Relaxed structures: ZnIn6GeN8

In ZnIn6GeN8, one In atom in 12 (site 6 of 6) was replaced by Al or Cd. All runs used one cell of 32 atoms, in which the atoms and the lattice relaxed.

ZnIn6GeN8 (Pm), relaxed in HSE06:
{"group": "Pm", "cell": {"a": 6.067, "b": 3.433, "c": 11.162, "beta": 90.1}, "sites": [["Ge", "1b", 0.5165, 0.5, 0.2479], ["In", "1a", 0.003, 0, 0.7498], ["In", "1a", 0.3289, 0, 0.0132], ["In", "1a", 0.334, 0, 0.4903], ["In", "1b", 0.4993, 0.5, 0.7507], ["In", "1b", 0.8292, 0.5, 0.4916], ["In", "1b", 0.8362, 0.5, 0.0058], ["N", "1a", 0.0037, 0, 0.5554], ["N", "1a", 0.3329, 0, 0.8196], ["N", "1a", 0.3663, 0, 0.2948], ["N", "1a", 0.9998, 0, 0.0672], ["N", "1b", 0.4991, 0.5, 0.5586], ["N", "1b", 0.505, 0.5, 0.0803], ["N", "1b", 0.8091, 0.5, 0.2995], ["N", "1b", 0.8306, 0.5, 0.8128], ["Zn", "1a", 0.9732, 0, 0.2441]]}

ZnIn6GeN8 (Pm), relaxed in PBE0:
{"group": "Pm", "cell": {"a": 6.064, "b": 3.432, "c": 11.16, "beta": 90.1}, "sites": [["Ge", "1b", 0.5164, 0.5, 0.2478], ["In", "1a", 0.003, 0, 0.7498], ["In", "1a", 0.3289, 0, 0.0132], ["In", "1a", 0.3339, 0, 0.4903], ["In", "1b", 0.4993, 0.5, 0.7507], ["In", "1b", 0.8292, 0.5, 0.4916], ["In", "1b", 0.8362, 0.5, 0.0058], ["N", "1a", 0.0037, 0, 0.5554], ["N", "1a", 0.3329, 0, 0.8196], ["N", "1a", 0.3662, 0, 0.2948], ["N", "1a", 0.9998, 0, 0.0672], ["N", "1b", 0.4991, 0.5, 0.5586], ["N", "1b", 0.5049, 0.5, 0.0803], ["N", "1b", 0.8091, 0.5, 0.2995], ["N", "1b", 0.8305, 0.5, 0.8128], ["Zn", "1a", 0.9734, 0, 0.2441]]}

Al substituting for In (site 6 of 6) in ZnIn6GeN8 (Pm), 1 in 12, relaxed in r2SCAN:
32
Lattice="0 -6.828 0 -6.0004 -3.414 0.0179 0.0335 3.414 -11.1146" pbc="T T T"
In -0.926 1.707 -11.074
In -3.987 -3.419 -10.96
In -0.934 -1.707 -11
In -3.987 0.005 -10.96
N -5.963 -6.843 -10.29
N -5.963 -3.399 -10.29
N -2.905 -5.121 -10.183
N -2.942 -1.707 -10.208
Ge -2.857 -5.121 -8.306
Zn -0.091 -3.448 -8.332
Ge -2.882 -1.707 -8.347
Zn -0.091 0.034 -8.332
N -3.813 -3.414 -7.831
N -1.104 -1.707 -7.798
N -3.813 0 -7.831
N -1.123 -5.121 -7.579
In -3.999 -6.826 -5.658
Al -1.025 -5.121 -5.665
In -3.999 -3.416 -5.658
In -1.019 -1.707 -5.662
N -2.837 -5.121 -4.981
N -0.069 -3.562 -5.034
N -0.069 0.148 -5.034
N -3.008 -1.707 -4.898
In -2.975 -5.121 -2.811
In 0.008 -3.443 -2.843
In -3 -1.707 -2.769
In 0.008 0.029 -2.843
N -0.986 -1.707 -2.117
N -4.005 -6.816 -2.016
N -1.007 -5.121 -2.035
N -4.005 -3.426 -2.016

Al substituting for In (site 6 of 6) in ZnIn6GeN8 (Pm), 1 in 12, relaxed in PBEsol:
32
Lattice="0 -6.8146 0 -5.9783 -3.4073 0.0172 0.0319 3.4073 -11.1089" pbc="T T T"
In -0.925 1.704 -11.068
In -3.974 -3.412 -10.964
In -0.932 -1.704 -10.998
In -3.974 0.005 -10.964
N -5.942 -6.829 -10.278
N -5.942 -3.393 -10.278
N -2.9 -5.111 -10.184
N -2.934 -1.704 -10.207
Ge -2.853 -5.111 -8.301
Zn -0.079 -3.441 -8.324
Ge -2.877 -1.704 -8.34
Zn -0.079 0.034 -8.324
N -3.819 -3.407 -7.827
N -1.089 -1.704 -7.794
N -3.819 0 -7.827
N -1.109 -5.111 -7.581
In -3.985 -6.812 -5.654
Al -1.02 -5.111 -5.662
In -3.985 -3.41 -5.654
In -1.012 -1.704 -5.66
N -2.831 -5.111 -4.978
N -0.067 -3.551 -5.025
N -0.067 0.144 -5.025
N -2.996 -1.704 -4.895
In -2.965 -5.111 -2.813
In 0.007 -3.435 -2.844
In -2.99 -1.704 -2.77
In 0.007 0.028 -2.844
N -0.982 -1.704 -2.111
N -3.99 -6.803 -2.017
N -1.003 -5.111 -2.033
N -3.99 -3.419 -2.017

Al substituting for In (site 6 of 6) in ZnIn6GeN8 (Pm), 1 in 12, relaxed in r2SCAN+D3(BJ)-ATM:
32
Lattice="0 -6.8118 0 -5.984 -3.4059 0.0184 0.0342 3.4059 -11.0915" pbc="T T T"
In -0.923 1.703 -11.051
In -0.931 -1.703 -10.975
In -3.975 -3.411 -10.939
In -3.975 0.005 -10.939
N -5.945 -6.827 -10.266
N -5.945 -3.39 -10.266
N -2.897 -5.109 -10.162
N -2.934 -1.703 -10.187
Ge -2.849 -5.109 -8.289
Zn -0.083 -3.441 -8.311
Ge -2.875 -1.703 -8.329
Zn -0.083 0.035 -8.311
N -3.806 -3.406 -7.816
N -1.099 -1.703 -7.783
N -3.806 0 -7.816
N -1.118 -5.109 -7.563
Al -1.022 -5.109 -5.653
In -1.015 -1.703 -5.651
In -3.99 -6.809 -5.646
In -3.99 -3.409 -5.646
N -2.829 -5.109 -4.972
N -0.069 -3.554 -5.023
N -0.069 0.148 -5.023
N -3 -1.703 -4.888
In -2.967 -5.109 -2.806
In 0.008 -3.435 -2.838
In -2.992 -1.703 -2.764
In 0.008 0.029 -2.838
N -0.983 -1.703 -2.112
N -3.994 -6.8 -2.011
N -1.004 -5.109 -2.029
N -3.994 -3.418 -2.011

Al substituting for In (site 6 of 6) in ZnIn6GeN8 (Pm), 1 in 12, relaxed in HSE06:
32
Lattice="0 -6.8141 0 -5.9956 -3.407 0.0168 0.0315 3.407 -11.0795" pbc="T T T"
In -0.938 -1.704 -10.97
In -0.931 1.704 -11.039
In -3.986 -3.412 -10.927
In -3.986 0.005 -10.927
N -5.96 -6.828 -10.276
N -5.96 -3.393 -10.276
N -2.908 -5.111 -10.155
N -2.943 -1.704 -10.181
Ge -2.856 -5.111 -8.277
Zn -0.096 -3.439 -8.31
Ge -2.881 -1.704 -8.32
Zn -0.096 0.032 -8.31
N -3.799 -3.406 -7.801
N -1.112 -1.704 -7.766
N -3.799 -0.001 -7.801
N -1.129 -5.111 -7.554
In -3.994 -6.813 -5.636
Al -1.025 -5.111 -5.642
In -3.994 -3.408 -5.636
In -1.021 -1.704 -5.639
N -2.842 -5.111 -4.962
N -0.063 -3.548 -5.014
N -0.063 0.141 -5.014
N -3.005 -1.704 -4.882
In -2.973 -5.111 -2.798
In 0.007 -3.435 -2.829
In -2.998 -1.704 -2.759
In 0.007 0.028 -2.829
N -0.989 -1.704 -2.112
N -4.003 -6.803 -2.014
N -1.008 -5.111 -2.035
N -4.003 -3.418 -2.014

Al substituting for In (site 6 of 6) in ZnIn6GeN8 (Pm), 1 in 12, relaxed in PBE0:
32
Lattice="0 -6.8113 0 -5.9931 -3.4056 0.0168 0.0315 3.4056 -11.0772" pbc="T T T"
In -0.938 -1.703 -10.967
In -0.931 1.703 -11.037
In -3.984 -3.41 -10.925
In -3.984 0.005 -10.925
N -5.957 -6.825 -10.273
N -5.957 -3.392 -10.273
N -2.906 -5.108 -10.153
N -2.942 -1.703 -10.179
Ge -2.855 -5.108 -8.276
Zn -0.096 -3.437 -8.308
Ge -2.88 -1.703 -8.319
Zn -0.096 0.032 -8.308
N -3.798 -3.405 -7.799
N -1.112 -1.703 -7.764
N -3.798 -0.001 -7.799
N -1.128 -5.108 -7.552
In -3.992 -6.811 -5.635
Al -1.024 -5.108 -5.641
In -3.992 -3.406 -5.635
In -1.02 -1.703 -5.639
N -2.841 -5.108 -4.961
N -0.063 -3.546 -5.013
N -0.063 0.141 -5.013
N -3.003 -1.703 -4.881
In -2.972 -5.108 -2.798
In 0.007 -3.434 -2.829
In -2.997 -1.703 -2.759
In 0.007 0.028 -2.829
N -0.988 -1.703 -2.111
N -4.001 -6.801 -2.013
N -1.008 -5.108 -2.034
N -4.001 -3.416 -2.013

Cd substituting for In (site 6 of 6) in ZnIn6GeN8 (Pm), 1 in 12, spin-polarized, relaxed in r2SCAN:
32
Lattice="0 -6.8542 0 -6.0809 -3.4271 -0.011 -0.0202 3.4271 -11.2528" pbc="T T T"
In -1.023 -1.714 -11.194
In -1.032 1.714 -11.172
In -4.105 -3.423 -11.118
In -4.105 -0.004 -11.118
N -0.023 -3.423 -10.478
N -0.023 -0.004 -10.478
N -3.052 -5.141 -10.361
N -3.029 -1.714 -10.344
Ge -2.964 -5.141 -8.486
Zn -0.189 -3.431 -8.51
Ge -2.971 -1.714 -8.469
Zn -0.189 0.004 -8.51
N -1.181 1.714 -7.977
N -3.89 -3.423 -7.945
N -1.178 -1.714 -7.887
N -3.89 -0.004 -7.945
Cd -1.017 -5.141 -5.77
In -4.047 -6.849 -5.749
In -4.047 -3.432 -5.749
In -1.037 -1.714 -5.729
N -6.029 -6.808 -4.975
N -3.082 -5.141 -4.954
N -6.029 -3.473 -4.975
N -3.044 -1.714 -4.966
In -6.06 -6.848 -2.83
In -3.041 -5.141 -2.828
In -6.06 -3.433 -2.83
In -3.045 -1.714 -2.811
N -1.033 -5.141 -2.096
N -1.041 -1.714 -2.078
N -4.058 -6.852 -2.024
N -4.058 -3.429 -2.024

Cd substituting for In (site 6 of 6) in ZnIn6GeN8 (Pm), 1 in 12, spin-polarized, relaxed in PBEsol:
32
Lattice="0 -6.842 0 -6.0434 -3.421 -0.0088 -0.0159 3.421 -11.2445" pbc="T T T"
In -1.009 -1.711 -11.184
In -1.018 1.711 -11.163
In -4.072 -3.417 -11.118
In -4.072 -0.004 -11.118
N -0.017 -3.418 -10.461
N -0.017 -0.003 -10.461
N -3.031 -5.132 -10.354
N -3.009 -1.711 -10.338
Ge -2.947 -5.132 -8.473
Zn -0.155 -3.426 -8.495
Ge -2.955 -1.711 -8.458
Zn -0.155 0.005 -8.495
N -1.156 1.711 -7.962
N -3.89 -3.417 -7.936
N -1.154 -1.711 -7.881
N -3.89 -0.004 -7.936
Cd -1.008 -5.132 -5.772
In -4.024 -6.837 -5.744
In -4.024 -3.426 -5.744
In -1.028 -1.711 -5.729
N -6.001 -6.803 -4.968
N -3.056 -5.132 -4.953
N -6.001 -3.46 -4.968
N -3.027 -1.711 -4.962
In -6.026 -6.836 -2.829
In -3.023 -5.132 -2.832
In -6.026 -3.427 -2.829
In -3.027 -1.711 -2.813
N -1.025 -5.132 -2.089
N -1.032 -1.711 -2.073
N -4.031 -6.839 -2.026
N -4.031 -3.424 -2.026

Cd substituting for In (site 6 of 6) in ZnIn6GeN8 (Pm), 1 in 12, spin-polarized, relaxed in r2SCAN+D3(BJ)-ATM:
32
Lattice="0 -6.8386 0 -6.0582 -3.4193 -0.0096 -0.0176 3.4193 -11.2323" pbc="T T T"
In -1.016 -1.71 -11.171
In -4.086 -3.415 -11.1
In -4.086 -0.004 -11.1
In -1.025 1.71 -11.148
N -0.019 -3.416 -10.455
N -0.019 -0.004 -10.455
N -3.04 -5.129 -10.341
N -3.016 -1.71 -10.324
Ge -2.954 -5.129 -8.47
Zn -0.167 -3.424 -8.488
Ge -2.96 -1.71 -8.454
Zn -0.167 0.004 -8.488
N -1.172 1.71 -7.963
N -3.885 -3.415 -7.932
N -1.17 -1.71 -7.873
N -3.885 -0.004 -7.932
Cd -1.011 -5.129 -5.763
In -4.034 -6.834 -5.74
In -4.034 -3.424 -5.74
In -1.033 -1.71 -5.721
N -6.009 -6.793 -4.963
N -6.009 -3.465 -4.963
N -3.034 -1.71 -4.957
N -3.07 -5.129 -4.946
In -6.038 -6.832 -2.823
In -3.029 -5.129 -2.825
In -6.038 -3.426 -2.823
In -3.033 -1.71 -2.807
N -1.029 -5.129 -2.089
N -1.036 -1.71 -2.071
N -4.042 -6.836 -2.021
N -4.042 -3.422 -2.021
